Relaxed structures: MgYSn2

In MgYSn2, every Mg atom was replaced by Ca or Zn. Each began in the structure of MgYSn2, and the atoms and the lattice relaxed within its symmetry.

MgYSn2 (P4/mmm), relaxed in rVV10 (Quantum ESPRESSO):
{"group": "P4/mmm", "cell": {"a": 4.794, "c": 4.375}, "sites": [["Mg", "1c", 0.5, 0.5, 0], ["Sn", "2e", 0, 0.5, 0.5], ["Y", "1a", 0, 0, 0]]}

MgYSn2 (P4/mmm), relaxed in r2SCAN-L (VASP):
{"group": "P4/mmm", "cell": {"a": 4.75, "c": 4.355}, "sites": [["Mg", "1c", 0.5, 0.5, 0], ["Sn", "2e", 0, 0.5, 0.5], ["Y", "1a", 0, 0, 0]]}

MgYSn2 (P4/mmm), relaxed in HSEsol (our DFT code):
{"group": "P4/mmm", "cell": {"a": 4.699, "c": 4.321}, "sites": [["Mg", "1c", 0.5, 0.5, 0], ["Sn", "2e", 0, 0.5, 0.5], ["Y", "1a", 0, 0, 0]]}

CaYSn2 (P4/mmm), relaxed in PBEsol (our DFT code):
{"group": "P4/mmm", "cell": {"a": 4.918, "c": 4.34}, "sites": [["Ca", "1c", 0.5, 0.5, 0], ["Sn", "2e", 0, 0.5, 0.5], ["Y", "1a", 0, 0, 0]]}

CaYSn2 (P4/mmm), relaxed in r2SCAN+SOC (our DFT code):
{"group": "P4/mmm", "cell": {"a": 4.994, "c": 4.369}, "sites": [["Ca", "1c", 0.5, 0.5, 0], ["Sn", "2e", 0, 0.5, 0.5], ["Y", "1a", 0, 0, 0]]}

CaYSn2 (P4/mmm), relaxed in r2SCAN-L (VASP):
{"group": "P4/mmm", "cell": {"a": 4.998, "c": 4.354}, "sites": [["Ca", "1c", 0.5, 0.5, 0], ["Sn", "2e", 0, 0.5, 0.5], ["Y", "1a", 0, 0, 0]]}

CaYSn2 (P4/mmm), relaxed in HSE06 (our DFT code):
{"group": "P4/mmm", "cell": {"a": 5.002, "c": 4.371}, "sites": [["Ca", "1c", 0.5, 0.5, 0], ["Sn", "2e", 0, 0.5, 0.5], ["Y", "1a", 0, 0, 0]]}

CaYSn2 (P4/mmm), relaxed in HSEsol (our DFT code):
{"group": "P4/mmm", "cell": {"a": 4.939, "c": 4.336}, "sites": [["Ca", "1c", 0.5, 0.5, 0], ["Sn", "2e", 0, 0.5, 0.5], ["Y", "1a", 0, 0, 0]]}

CaYSn2 (P4/mmm), relaxed in LDA (SIESTA):
{"group": "P4/mmm", "cell": {"a": 4.862, "c": 4.298}, "sites": [["Ca", "1c", 0.5, 0.5, 0], ["Sn", "2e", 0, 0.5, 0.5], ["Y", "1a", 0, 0, 0]]}

ZnYSn2 (P4/mmm), unstable to distortion according to a learned potential, relaxed in PBEsol (our DFT code):
{"group": "P4/mmm", "cell": {"a": 4.562, "c": 4.315}, "sites": [["Sn", "2e", 0, 0.5, 0.5], ["Y", "1a", 0, 0, 0], ["Zn", "1c", 0.5, 0.5, 0]]}

ZnYSn2 (P4/mmm), unstable to distortion according to a learned potential, relaxed in rVV10 (Quantum ESPRESSO):
{"group": "P4/mmm", "cell": {"a": 4.65, "c": 4.417}, "sites": [["Sn", "2e", 0, 0.5, 0.5], ["Y", "1a", 0, 0, 0], ["Zn", "1c", 0.5, 0.5, 0]]}

ZnYSn2 (P4/mmm), unstable to distortion according to a learned potential, relaxed in r2SCAN+SOC (our DFT code):
{"group": "P4/mmm", "cell": {"a": 4.61, "c": 4.367}, "sites": [["Sn", "2e", 0, 0.5, 0.5], ["Y", "1a", 0, 0, 0], ["Zn", "1c", 0.5, 0.5, 0]]}

ZnYSn2 (P4/mmm), unstable to distortion according to a learned potential, relaxed in r2SCAN-L (VASP):
{"group": "P4/mmm", "cell": {"a": 4.62, "c": 4.374}, "sites": [["Sn", "2e", 0, 0.5, 0.5], ["Y", "1a", 0, 0, 0], ["Zn", "1c", 0.5, 0.5, 0]]}

ZnYSn2 (P4/mmm), unstable to distortion according to a learned potential, relaxed in HSE06 (our DFT code):
{"group": "P4/mmm", "cell": {"a": 4.581, "c": 4.424}, "sites": [["Sn", "2e", 0, 0.5, 0.5], ["Y", "1a", 0, 0, 0], ["Zn", "1c", 0.5, 0.5, 0]]}

ZnYSn2 (P4/mmm), unstable to distortion according to a learned potential, relaxed in HSEsol (our DFT code):
{"group": "P4/mmm", "cell": {"a": 4.51, "c": 4.401}, "sites": [["Sn", "2e", 0, 0.5, 0.5], ["Y", "1a", 0, 0, 0], ["Zn", "1c", 0.5, 0.5, 0]]}

ZnYSn2 (P4/mmm), unstable to distortion according to a learned potential, relaxed in LDA (SIESTA):
{"group": "P4/mmm", "cell": {"a": 4.514, "c": 4.259}, "sites": [["Sn", "2e", 0, 0.5, 0.5], ["Y", "1a", 0, 0, 0], ["Zn", "1c", 0.5, 0.5, 0]]}

ZnYSn2 (P4/mmm), held on the lattice of MgYSn2, relaxed in r2SCAN (our DFT code):
{"group": "P4/mmm", "cell": {"a": 4.754, "c": 4.363}, "sites": [["Sn", "2e", 0, 0.5, 0.5], ["Y", "1a", 0, 0, 0], ["Zn", "1c", 0.5, 0.5, 0]]}

ZnYSn2 (P4/mmm), held on the lattice of MgYSn2, relaxed in PBEsol (our DFT code):
{"group": "P4/mmm", "cell": {"a": 4.71, "c": 4.317}, "sites": [["Sn", "2e", 0, 0.5, 0.5], ["Y", "1a", 0, 0, 0], ["Zn", "1c", 0.5, 0.5, 0]]}

ZnYSn2 (P4/mmm), held on the lattice of MgYSn2, relaxed in r2SCAN+SOC (our DFT code):
{"group": "P4/mmm", "cell": {"a": 4.756, "c": 4.357}, "sites": [["Sn", "2e", 0, 0.5, 0.5], ["Y", "1a", 0, 0, 0], ["Zn", "1c", 0.5, 0.5, 0]]}

ZnYSn2 (P4/mmm), held on the lattice of MgYSn2, relaxed in r2SCAN-L (VASP):
{"group": "P4/mmm", "cell": {"a": 4.75, "c": 4.355}, "sites": [["Sn", "2e", 0, 0.5, 0.5], ["Y", "1a", 0, 0, 0], ["Zn", "1c", 0.5, 0.5, 0]]}

ZnYSn2 (P4/mmm), held on the lattice of MgYSn2, relaxed in HSE06 (our DFT code):
{"group": "P4/mmm", "cell": {"a": 4.751, "c": 4.353}, "sites": [["Sn", "2e", 0, 0.5, 0.5], ["Y", "1a", 0, 0, 0], ["Zn", "1c", 0.5, 0.5, 0]]}

ZnYSn2 (P4/mmm), held on the lattice of MgYSn2, relaxed in HSEsol (our DFT code):
{"group": "P4/mmm", "cell": {"a": 4.699, "c": 4.321}, "sites": [["Sn", "2e", 0, 0.5, 0.5], ["Y", "1a", 0, 0, 0], ["Zn", "1c", 0.5, 0.5, 0]]}

ZnYSn2 (P4/mmm), held on the lattice of MgYSn2, relaxed in LDA (SIESTA):
{"group": "P4/mmm", "cell": {"a": 4.672, "c": 4.281}, "sites": [["Sn", "2e", 0, 0.5, 0.5], ["Y", "1a", 0, 0, 0], ["Zn", "1c", 0.5, 0.5, 0]]}
